Ca2FeInPO3 (P4/nmm)

Ca2FeInPO3 was derived from Ca2FeAlPO3 (P4/nmm) by replacing Al by In.

Method
r2SCAN: meta-GGA DFT (VASP), gave the structure
PET-MAD-S 1.6: machine-learned potential, relaxed for itself

Computing times, on virtual CPUs of a shared Intel Xeon server
Method | k-points | One run
r2SCAN (VASP) | 9×9×2 | not given
r2SCAN (GPAW) | 9×9×2 | 11 min on 8 CPUs
v2-sregTM (VASP) | 9×9×2 | not given
rSCAN (VASP) | 9×9×2 | not given
PET-MAD-S 1.6 | n/a | under 1 s on 1 CPU
PBEsol+DMFT (w2dynamics) | 10×10×2 | not given
One run is the wall time to compute the 16-atom cell from scratch, at fixed geometry with those k-points, plus any analysis of its bands, orbitals and charges, which differs between methods. DMFT's k-points and times are for primitive cells, which can have fewer atoms, and one run covers its bands and all the iterations of its loop.

A machine-learned potential finds that this structure, once disturbed, distorts and gains at least 173 meV per atom. The properties listed below are for a state with no moment on Fe. The formation energy's elemental references include orthorhombic P. The density of states is a broadened average over interpolated bands, and can be 20% or more from the value at the Fermi level itself. A review of the runs doubts the density of states, as the average over energy may be far from the value at the Fermi level itself, and can even change the other way.

Structure
The crystal is tetragonal, P4/nmm (No. 129, origin choice 1), with a = 3.985 Å, c = 14.865 Å. Its sites are O 2c (0, 1/2, 0.4389), 4f (0, 0, 0.2703); In 2c (0, 1/2, 0.2981); P 2c (0, 1/2, 0.0683); Ca 2c (1/2, 0, 0.1761), 2c (1/2, 0, 0.4152); Fe 2a (0, 0, 0).

Properties
Property | r2SCAN | PET-MAD-S 1.6
Formation energy (eV/atom) | −1.875 | n/a
Volume per atom (Å³) | 14.75 | 14.69
Density of states within 0.4 eV of E_F (states/eV per atom) | 0.21 | n/a

It has no band gap in r2SCAN, and the states at the Fermi level are mainly Fe d. The hybrid HSE06 in the program VASP has no result, as it failed a test of convergence. Dynamical mean-field theory (PBEsol+DMFT in w2dynamics; U = 7.2 eV and J = 0.82 eV on Fe d; a static U of 8 eV on O p and 2 eV on P p) describes the paramagnet at 600 K. Such results depend on U and J, and some true Mott insulators stay metals. The paramagnet is a Fermi liquid. It has a mass enhancement of 1.6 and no large unscreened d moment.

Stability
At 0 K, PET-MAD-S 1.6 finds it unstable, with imaginary vibration at the zone centre (down to 124i cm⁻¹).